Crystal record: Li2AsPS6 (Cm)

Li2AsPS6 was derived from LiPS3 (C2/m) by replacing 50% of the P by As in an ordered pattern.

Method
Structure relaxed by PBE in the program Quantum ESPRESSO. Also run on that structure: G0W0@PBE (VASP). Relaxed separately: the machine-learned potential MACE-MPA-0.

Computing times, on virtual CPUs of a shared server
Method | k-points | One run
PBE (Quantum ESPRESSO) | 4×4×5 | 2.6 min on 4 CPUs
r2SCAN+D3(BJ) (GPAW) | 4×4×5 | not given
HSE06 (VASP) | 3×3×3 | not given
G0W0@PBE (VASP) | 2×2×2 | not given
MACE-MPA-0 | n/a | under 1 s on 1 CPU
One run is the wall time to compute the 10-atom cell from scratch, at fixed geometry with those k-points, plus any analysis of its bands, orbitals and charges, which differs between methods.

The G0W0@PBE gap is rough, as its k-mesh is coarse. The formation energy's elemental references include orthorhombic P and the S8 molecule.

Properties
Property | Method and value
Band gap (eV) | PBE gives 1.34, G0W0@PBE gives 2.74
Formation energy (eV/atom) | PBE gives −0.475, MACE-MPA-0 gives −0.484
Volume per atom (Å³) | PBE gives 22.47, MACE-MPA-0 gives 22.84
Mean static permittivity | PBE gives 9.7
Bulk modulus (GPa) | MACE-MPA-0 gives 15

In PBE the gap is indirect; the valence edge is mainly S p; the conduction edge is mainly S p. PBE+D3 in the program GPAW disagrees on the volume per atom, giving 20.84 Å³.

Stability
At 0 K, PBE finds no imaginary vibration at the zone centre.

Structure
The crystal is monoclinic (Cm). Its primitive cell in fractional coordinates:
a, b, c = 6.759, 6.759, 6.722 Å; α, β, γ = 119.6°, 119.6°, 64.25°
Li 0.7603 0.2436 0.9774
Li 0.2436 0.7603 0.9774
As 0.1541 0.1541 0.5811
P 0.8455 0.8455 0.4312
S 0.2177 0.7677 0.5156
S 0.7677 0.2177 0.5156
S 0.1869 0.1869 0.2962
S 0.7996 0.7996 0.6782
S 0.3393 0.3393 0.9521
S 0.6853 0.6853 0.0752